Relaxed structures: BaHfP2

In BaHfP2, a fraction x of the P atoms was replaced by Sb. Every composition used one cell of 12 atoms with 6 of these sites, and the atoms and the lattice relaxed.

BaHfP2 (started in C2/m), relaxed in optPBE-vdW (VASP):
{"group": "R-3m", "cell": {"a": 3.978, "c": 21.694}, "sites": [["Ba", "3a", 0, 0, 0], ["Hf", "3b", 0, 0, 0.5], ["P", "6c", 0, 0, 0.2319]]}

Ba3Hf3Sb2P4 (P-1), relaxed in PBEsol (our DFT code):
{"group": "P-1", "cell": {"a": 6.963, "b": 7.019, "c": 7.655, "alpha": 99.1, "beta": 98.14, "gamma": 119.55}, "sites": [["Ba", "1d", 0.5, 0, 0], ["Ba", "2i", 0.1352, 0.3167, 0.9921], ["Hf", "1g", 0, 0.5, 0.5], ["Hf", "2i", 0.3094, 0.118, 0.4986], ["P", "2i", 0.057, 0.8896, 0.6924], ["P", "2i", 0.2731, 0.7594, 0.308], ["Sb", "2i", 0.4146, 0.5633, 0.7027]]}

Ba3Hf3Sb2P4 (P-1), relaxed in optPBE-vdW (VASP):
{"group": "P-1", "cell": {"a": 7.111, "b": 7.166, "c": 7.767, "alpha": 99.14, "beta": 98.25, "gamma": 119.66}, "sites": [["Ba", "1d", 0.5, 0, 0], ["Ba", "2i", 0.1369, 0.3178, 0.9937], ["Hf", "1g", 0, 0.5, 0.5], ["Hf", "2i", 0.3099, 0.1182, 0.4994], ["P", "2i", 0.058, 0.8907, 0.6913], ["P", "2i", 0.2731, 0.7615, 0.3091], ["Sb", "2i", 0.4126, 0.5635, 0.703]]}

Ba3Hf3Sb2P4 (P-1), relaxed in HSE06 (our DFT code):
{"group": "P-1", "cell": {"a": 7.077, "b": 7.135, "c": 7.736, "alpha": 99.16, "beta": 98.25, "gamma": 119.72}, "sites": [["Ba", "1d", 0.5, 0, 0], ["Ba", "2i", 0.1378, 0.3185, 0.9946], ["Hf", "1g", 0, 0.5, 0.5], ["Hf", "2i", 0.3112, 0.1207, 0.4997], ["P", "2i", 0.0581, 0.891, 0.6912], ["P", "2i", 0.2727, 0.762, 0.3093], ["Sb", "2i", 0.4121, 0.5639, 0.7039]]}

BaHfSbP (Cm), relaxed in PBEsol (our DFT code):
{"group": "Cm", "cell": {"a": 7.188, "b": 12.185, "c": 7.757, "beta": 106.85}, "sites": [["Ba", "2a", 0.033, 0, 0.0155], ["Ba", "4b", 0.4881, 0.1677, 0.003], ["Hf", "2a", 0.4475, 0, 0.4876], ["Hf", "4b", 0.0216, 0.1688, 0.4929], ["P", "2a", 0.2204, 0, 0.6875], ["P", "4b", 0.2719, 0.1719, 0.3075], ["Sb", "2a", 0.2607, 0.5, 0.2984], ["Sb", "4b", 0.2375, 0.344, 0.7021]]}

BaHfSbP (Cm), relaxed in optPBE-vdW (VASP):
{"group": "Cm", "cell": {"a": 7.325, "b": 12.478, "c": 7.87, "beta": 107.12}, "sites": [["Ba", "2a", 0.4695, 0.5, 0.9872], ["Ba", "4b", 0.0107, 0.332, 0.9956], ["Hf", "2a", 0.052, 0.5, 0.5114], ["Hf", "4b", 0.4779, 0.332, 0.5074], ["P", "2a", 0.2786, 0.5, 0.314], ["P", "4b", 0.2284, 0.3293, 0.6913], ["Sb", "2a", 0.2384, 0, 0.7022], ["Sb", "4b", 0.2637, 0.1577, 0.2983]]}

BaHfSbP (Cm), relaxed in HSE06 (our DFT code):
{"group": "Cm", "cell": {"a": 7.283, "b": 12.427, "c": 7.836, "beta": 107.14}, "sites": [["Ba", "2a", 0.0288, 0, 0.0115], ["Ba", "4b", 0.4899, 0.168, 0.0046], ["Hf", "2a", 0.4507, 0, 0.4897], ["Hf", "4b", 0.0211, 0.1678, 0.4929], ["P", "2a", 0.2213, 0, 0.6853], ["P", "4b", 0.2715, 0.1703, 0.3089], ["Sb", "2a", 0.2616, 0.5, 0.2971], ["Sb", "4b", 0.2363, 0.3418, 0.7018]]}

Ba3Hf3Sb5P (Cm), relaxed in PBEsol (our DFT code):
{"group": "Cm", "cell": {"a": 7.336, "b": 12.666, "c": 8.026, "beta": 107.66}, "sites": [["Ba", "2a", 0.0102, 0, 0.0001], ["Ba", "4b", 0.4903, 0.1611, 0.9894], ["Hf", "2a", 0.476, 0, 0.5072], ["Hf", "4b", 0.0172, 0.1541, 0.5114], ["P", "2a", 0.2304, 0, 0.6893], ["Sb", "2a", 0.2578, 0.5, 0.3004], ["Sb", "4b", 0.2342, 0.3348, 0.7009], ["Sb", "4b", 0.2711, 0.1747, 0.2997]]}

Ba3Hf3Sb5P (Cm), relaxed in optPBE-vdW (VASP):
{"group": "Cm", "cell": {"a": 7.491, "b": 12.948, "c": 8.144, "beta": 107.82}, "sites": [["Ba", "2a", 0.4908, 0.5, 0.0007], ["Ba", "4b", 0.0089, 0.3385, 0.0097], ["Hf", "2a", 0.0241, 0.5, 0.4923], ["Hf", "4b", 0.4828, 0.3463, 0.4887], ["P", "2a", 0.2702, 0.5, 0.3124], ["Sb", "2a", 0.2408, 0, 0.6994], ["Sb", "4b", 0.2294, 0.3264, 0.6997], ["Sb", "4b", 0.266, 0.1655, 0.2994]]}

Ba3Hf3Sb5P (Cm), relaxed in HSE06 (our DFT code):
{"group": "Cm", "cell": {"a": 7.446, "b": 12.879, "c": 8.107, "beta": 107.85}, "sites": [["Ba", "2a", 0.0085, 0, 0.9995], ["Ba", "4b", 0.4919, 0.1618, 0.9912], ["Hf", "2a", 0.4773, 0, 0.5074], ["Hf", "4b", 0.0162, 0.1544, 0.5103], ["P", "2a", 0.2294, 0, 0.6865], ["Sb", "2a", 0.2593, 0.5, 0.3009], ["Sb", "4b", 0.234, 0.3344, 0.7008], ["Sb", "4b", 0.2707, 0.1733, 0.3005]]}

BaHfSb2 (C2/m), relaxed in r2SCAN (our DFT code):
{"group": "C2/m", "cell": {"a": 7.562, "b": 4.365, "c": 8.229, "beta": 107.82}, "sites": [["Ba", "2a", 0, 0, 0], ["Hf", "2d", 0, 0.5, 0.5], ["Sb", "4i", 0.233, 0, 0.699]]}

BaHfSb2 (C2/m), relaxed in PBEsol (our DFT code):
{"group": "C2/m", "cell": {"a": 7.427, "b": 4.286, "c": 8.142, "beta": 107.65}, "sites": [["Ba", "2a", 0, 0, 0], ["Hf", "2d", 0, 0.5, 0.5], ["Sb", "4i", 0.2336, 0, 0.7008]]}

BaHfSb2 (C2/m), relaxed in optPBE-vdW (VASP):
{"group": "C2/m", "cell": {"a": 7.59, "b": 4.38, "c": 8.26, "beta": 107.8}, "sites": [["Ba", "2a", 0, 0, 0], ["Hf", "2d", 0, 0.5, 0.5], ["Sb", "4i", 0.2334, 0, 0.7002]]}

BaHfSb2 (started in C2/m), relaxed in HSE06 (our DFT code):
{"group": "R-3m", "cell": {"a": 4.355, "c": 23.47}, "sites": [["Ba", "3a", 0, 0, 0], ["Hf", "3b", 0, 0, 0.5], ["Sb", "6c", 0, 0, 0.2333]]}
